Relaxed structures: Hf2ZrS4Se2

One point defect at a time was put into Hf2ZrS4Se2: S interstitial; Hf interstitial. The perfect cell has 36 atoms. Its lattice was held, and the atoms relaxed.

A neutral S interstitial in Hf2ZrS4Se2 (P3m1), 36-atom cell, relaxed in r2SCAN+D3(BJ):
37
Lattice="3.6824 -6.3782 0 -7.3649 0 0 0 0 -17.9509" pbc="T T T"
Hf -0.168 -6.281 -17.693
Hf 3.493 -6.139 -17.61
Hf -2.143 -3.145 -17.61
S -0.123 -4.093 -16.379
S -5.723 -1.036 -16.379
S -4.021 -4.057 -16.348
S -1.962 -0.994 -16.336
S -1.826 -5.324 -13.487
S 1.854 -5.323 -13.478
S -3.669 -2.133 -13.478
S 0.017 -2.136 -13.479
Zr -5.509 -3.197 -12.073
Zr -1.825 -3.198 -12.08
Zr -7.349 -0.01 -12.08
Zr -3.668 -0.008 -12.076
Se -3.661 -4.265 -10.45
Se 0.018 -4.263 -10.446
Se -5.505 -1.073 -10.446
Se -1.821 -1.075 -10.45
S -1.677 -5.41 -7.539
S 2.036 -5.417 -7.548
S -3.497 -2.244 -7.548
S 0.172 -2.225 -7.526
Hf -5.341 -3.295 -6.161
Hf -3.501 -0.105 -6.195
Hf -1.661 -3.294 -6.139
Hf -7.185 -0.103 -6.139
Se 0.191 -4.379 -4.576
Se -5.318 -1.165 -4.576
Se -3.506 -4.354 -4.524
Se -1.679 -1.157 -4.55
S -0.586 -2.976 -1.681
S 0.443 -1.193 -1.681
S 1.679 -5.297 -1.212
S -3.779 -1.995 -1.212
S -2.008 -5.219 -1.125
Hf 1.478 -2.979 -0.147

A neutral S interstitial in Hf2ZrS4Se2 (P3m1), 36-atom cell, relaxed in rVV10:
37
Lattice="3.7197 -6.4428 0 -7.4395 0 0 0 0 -17.858" pbc="T T T"
Hf -0.16 -6.349 -17.61
Hf 3.54 -6.205 -17.505
Hf -2.155 -3.183 -17.505
S -0.111 -4.145 -16.269
S -5.765 -1.051 -16.269
S -4.047 -4.105 -16.228
S -1.973 -1.008 -16.227
S -1.853 -5.373 -13.446
S 1.863 -5.372 -13.435
S 0.01 -2.154 -13.437
S -3.716 -2.149 -13.435
Zr -5.575 -3.224 -12.021
Zr -1.853 -3.225 -12.031
Zr -7.433 -0.004 -12.031
Zr -3.715 -0.003 -12.023
Se -3.704 -4.304 -10.368
Se 0.01 -4.302 -10.363
Se -5.569 -1.08 -10.363
Se -1.846 -1.082 -10.368
S -1.704 -5.46 -7.523
S 2.058 -5.469 -7.535
S -3.535 -2.271 -7.535
S 0.168 -2.245 -7.507
Hf -3.541 -0.104 -6.183
Hf -5.4 -3.326 -6.131
Hf -1.682 -3.325 -6.103
Hf -7.262 -0.103 -6.103
Se -3.547 -4.396 -4.453
Se 0.193 -4.431 -4.519
Se -5.367 -1.174 -4.519
Se -1.707 -1.163 -4.486
S -0.586 -3.014 -1.697
S 0.458 -1.206 -1.697
S 1.713 -5.356 -1.233
S -3.804 -2.025 -1.233
S -2.02 -5.276 -1.145
Hf 1.502 -3.014 -0.152

A neutral Hf interstitial in Hf2ZrS4Se2 (P3m1), 36-atom cell, relaxed in r2SCAN+D3(BJ):
{"group": "P3m1", "cell": {"a": 7.365, "c": 17.951}, "sites": [["Hf", "1b", "1/3", "2/3", 0.0088], ["Hf", "1b", "1/3", "2/3", 0.3405], ["Hf", "1b", "1/3", "2/3", 0.8395], ["Hf", "3d", 0.3251, 0.1626, 0.0046], ["Hf", "3d", 0.3333, 0.1666, 0.3407], ["S", "1a", 0, 0, 0.9226], ["S", "1c", "2/3", "1/3", 0.0781], ["S", "1c", "2/3", "1/3", 0.4178], ["S", "1c", "2/3", "1/3", 0.7579], ["S", "3d", 0.0011, 0.5006, 0.9224], ["S", "3d", 0.1646, 0.3292, 0.0845], ["S", "3d", 0.1667, 0.3334, 0.418], ["S", "3d", 0.1678, 0.3357, 0.7596], ["Se", "1a", 0, 0, 0.2513], ["Se", "1a", 0, 0, 0.5893], ["Se", "3d", 0.5001, 0.0001, 0.2511], ["Se", "3d", 0.5024, 0.0047, 0.5836], ["Zr", "1b", "1/3", "2/3", 0.6712], ["Zr", "3d", 0.3407, 0.1704, 0.6756]]}

A neutral Hf interstitial in Hf2ZrS4Se2 (P3m1), 36-atom cell, relaxed in rVV10:
{"group": "P3m1", "cell": {"a": 7.439, "c": 17.858}, "sites": [["Hf", "1b", "1/3", "2/3", 0.0116], ["Hf", "1b", "1/3", "2/3", 0.3405], ["Hf", "1b", "1/3", "2/3", 0.8398], ["Hf", "3d", 0.325, 0.1625, 0.0063], ["Hf", "3d", 0.3332, 0.1666, 0.3408], ["S", "1a", 0, 0, 0.9226], ["S", "1c", "2/3", "1/3", 0.0811], ["S", "1c", "2/3", "1/3", 0.419], ["S", "1c", "2/3", "1/3", 0.7583], ["S", "3d", 0.0003, 0.5001, 0.9229], ["S", "3d", 0.1644, 0.3288, 0.0878], ["S", "3d", 0.1667, 0.3335, 0.4193], ["S", "3d", 0.1675, 0.335, 0.7593], ["Se", "1a", 0, 0, 0.2492], ["Se", "1a", 0, 0, 0.5862], ["Se", "3d", 0.5001, 0.0003, 0.2489], ["Se", "3d", 0.5026, 0.0051, 0.5802], ["Zr", "1b", "1/3", "2/3", 0.669], ["Zr", "3d", 0.341, 0.1705, 0.6746]]}
